Relaxed structures: TiTaC2

In TiTaC2, every Ti atom was replaced by Zr or W. Each began in the structure of TiTaC2, and the atoms and the lattice relaxed within its symmetry.

TiTaC2 (P-3m1), relaxed in LDA (VASP):
{"group": "P-3m1", "cell": {"a": 3.083, "c": 15.035}, "sites": [["C", "2c", 0, 0, 0.2563], ["C", "2d", "1/3", "2/3", 0.4189], ["C", "2d", "1/3", "2/3", 0.9138], ["Ta", "1a", 0, 0, 0], ["Ta", "2d", "1/3", "2/3", 0.1721], ["Ti", "1b", 0, 0, 0.5], ["Ti", "2d", "1/3", "2/3", 0.6605]]}

TiTaC2 (P-3m1), relaxed in OFR2 (VASP):
{"group": "P-3m1", "cell": {"a": 3.112, "c": 15.198}, "sites": [["C", "2c", 0, 0, 0.2554], ["C", "2d", "1/3", "2/3", 0.4185], ["C", "2d", "1/3", "2/3", 0.9142], ["Ta", "1a", 0, 0, 0], ["Ta", "2d", "1/3", "2/3", 0.1714], ["Ti", "1b", 0, 0, 0.5], ["Ti", "2d", "1/3", "2/3", 0.6611]]}

TiTaC2 (P-3m1), relaxed in r2SCAN+rVV10 (VASP):
{"group": "P-3m1", "cell": {"a": 3.114, "c": 15.207}, "sites": [["C", "2c", 0, 0, 0.2548], ["C", "2d", "1/3", "2/3", 0.4184], ["C", "2d", "1/3", "2/3", 0.9143], ["Ta", "1a", 0, 0, 0], ["Ta", "2d", "1/3", "2/3", 0.1713], ["Ti", "1b", 0, 0, 0.5], ["Ti", "2d", "1/3", "2/3", 0.6611]]}

TiTaC2 (P-3m1), relaxed in HSE06 (our DFT code):
{"group": "P-3m1", "cell": {"a": 3.103, "c": 15.146}, "sites": [["C", "2c", 0, 0, 0.2554], ["C", "2d", "1/3", "2/3", 0.4185], ["C", "2d", "1/3", "2/3", 0.9142], ["Ta", "1a", 0, 0, 0], ["Ta", "2d", "1/3", "2/3", 0.1712], ["Ti", "1b", 0, 0, 0.5], ["Ti", "2d", "1/3", "2/3", 0.6611]]}

ZrTaC2 (P-3m1), relaxed in OFR2 (VASP):
{"group": "P-3m1", "cell": {"a": 3.232, "c": 15.849}, "sites": [["C", "2c", 0, 0, 0.2382], ["C", "2d", "1/3", "2/3", 0.4129], ["C", "2d", "1/3", "2/3", 0.9201], ["Ta", "1a", 0, 0, 0], ["Ta", "2d", "1/3", "2/3", 0.16], ["Zr", "1b", 0, 0, 0.5], ["Zr", "2d", "1/3", "2/3", 0.6722]]}

ZrTaC2 (P-3m1), relaxed in r2SCAN+rVV10 (VASP):
{"group": "P-3m1", "cell": {"a": 3.236, "c": 15.874}, "sites": [["C", "2c", 0, 0, 0.2378], ["C", "2d", "1/3", "2/3", 0.4127], ["C", "2d", "1/3", "2/3", 0.9202], ["Ta", "1a", 0, 0, 0], ["Ta", "2d", "1/3", "2/3", 0.1599], ["Zr", "1b", 0, 0, 0.5], ["Zr", "2d", "1/3", "2/3", 0.6722]]}

WTaC2 (P-3m1), unstable to distortion according to a learned potential, relaxed in r2SCAN (our DFT code):
{"group": "P-3m1", "cell": {"a": 3.128, "c": 15.21}, "sites": [["C", "2c", 0, 0, 0.2557], ["C", "2d", "1/3", "2/3", 0.4192], ["C", "2d", "1/3", "2/3", 0.9144], ["Ta", "1a", 0, 0, 0], ["Ta", "2d", "1/3", "2/3", 0.17], ["W", "1b", 0, 0, 0.5], ["W", "2d", "1/3", "2/3", 0.6638]]}

WTaC2 (P-3m1), unstable to distortion according to a learned potential, relaxed in PBEsol (our DFT code):
{"group": "P-3m1", "cell": {"a": 3.113, "c": 15.135}, "sites": [["C", "2c", 0, 0, 0.2558], ["C", "2d", "1/3", "2/3", 0.4191], ["C", "2d", "1/3", "2/3", 0.9144], ["Ta", "1a", 0, 0, 0], ["Ta", "2d", "1/3", "2/3", 0.17], ["W", "1b", 0, 0, 0.5], ["W", "2d", "1/3", "2/3", 0.6638]]}

WTaC2 (P-3m1), unstable to distortion according to a learned potential, relaxed in LDA (VASP):
{"group": "P-3m1", "cell": {"a": 3.105, "c": 15.079}, "sites": [["C", "2c", 0, 0, 0.2557], ["C", "2d", "1/3", "2/3", 0.4191], ["C", "2d", "1/3", "2/3", 0.9145], ["Ta", "1a", 0, 0, 0], ["Ta", "2d", "1/3", "2/3", 0.17], ["W", "1b", 0, 0, 0.5], ["W", "2d", "1/3", "2/3", 0.6637]]}

WTaC2 (P-3m1), unstable to distortion according to a learned potential, relaxed in r2SCAN+rVV10 (VASP):
{"group": "P-3m1", "cell": {"a": 3.127, "c": 15.188}, "sites": [["C", "2c", 0, 0, 0.2559], ["C", "2d", "1/3", "2/3", 0.4193], ["C", "2d", "1/3", "2/3", 0.9142], ["Ta", "1a", 0, 0, 0], ["Ta", "2d", "1/3", "2/3", 0.1703], ["W", "1b", 0, 0, 0.5], ["W", "2d", "1/3", "2/3", 0.6634]]}

WTaC2 (P-3m1), unstable to distortion according to a learned potential, relaxed in HSE06 (our DFT code):
{"group": "P-3m1", "cell": {"a": 3.103, "c": 15.274}, "sites": [["C", "2c", 0, 0, 0.2552], ["C", "2d", "1/3", "2/3", 0.4185], ["C", "2d", "1/3", "2/3", 0.9144], ["Ta", "1a", 0, 0, 0], ["Ta", "2d", "1/3", "2/3", 0.1698], ["W", "1b", 0, 0, 0.5], ["W", "2d", "1/3", "2/3", 0.6654]]}

WTaC2 (P-3m1), held on the lattice of TiTaC2, relaxed in r2SCAN (our DFT code):
{"group": "P-3m1", "cell": {"a": 3.115, "c": 15.214}, "sites": [["C", "2c", 0, 0, 0.2556], ["C", "2d", "1/3", "2/3", 0.4192], ["C", "2d", "1/3", "2/3", 0.9144], ["Ta", "1a", 0, 0, 0], ["Ta", "2d", "1/3", "2/3", 0.17], ["W", "1b", 0, 0, 0.5], ["W", "2d", "1/3", "2/3", 0.6639]]}

WTaC2 (P-3m1), held on the lattice of TiTaC2, relaxed in PBEsol (our DFT code):
{"group": "P-3m1", "cell": {"a": 3.096, "c": 15.109}, "sites": [["C", "2c", 0, 0, 0.2557], ["C", "2d", "1/3", "2/3", 0.419], ["C", "2d", "1/3", "2/3", 0.9145], ["Ta", "1a", 0, 0, 0], ["Ta", "2d", "1/3", "2/3", 0.17], ["W", "1b", 0, 0, 0.5], ["W", "2d", "1/3", "2/3", 0.6639]]}

WTaC2 (P-3m1), held on the lattice of TiTaC2, relaxed in LDA (VASP):
{"group": "P-3m1", "cell": {"a": 3.083, "c": 15.035}, "sites": [["C", "2c", 0, 0, 0.2554], ["C", "2d", "1/3", "2/3", 0.419], ["C", "2d", "1/3", "2/3", 0.9145], ["Ta", "1a", 0, 0, 0], ["Ta", "2d", "1/3", "2/3", 0.1699], ["W", "1b", 0, 0, 0.5], ["W", "2d", "1/3", "2/3", 0.6639]]}

WTaC2 (P-3m1), held on the lattice of TiTaC2, relaxed in r2SCAN+rVV10 (VASP):
{"group": "P-3m1", "cell": {"a": 3.114, "c": 15.207}, "sites": [["C", "2c", 0, 0, 0.2558], ["C", "2d", "1/3", "2/3", 0.4193], ["C", "2d", "1/3", "2/3", 0.9143], ["Ta", "1a", 0, 0, 0], ["Ta", "2d", "1/3", "2/3", 0.1702], ["W", "1b", 0, 0, 0.5], ["W", "2d", "1/3", "2/3", 0.6636]]}

WTaC2 (P-3m1), held on the lattice of TiTaC2, relaxed in HSE06 (our DFT code):
{"group": "P-3m1", "cell": {"a": 3.103, "c": 15.146}, "sites": [["C", "2c", 0, 0, 0.2555], ["C", "2d", "1/3", "2/3", 0.4188], ["C", "2d", "1/3", "2/3", 0.9144], ["Ta", "1a", 0, 0, 0], ["Ta", "2d", "1/3", "2/3", 0.1699], ["W", "1b", 0, 0, 0.5], ["W", "2d", "1/3", "2/3", 0.6649]]}
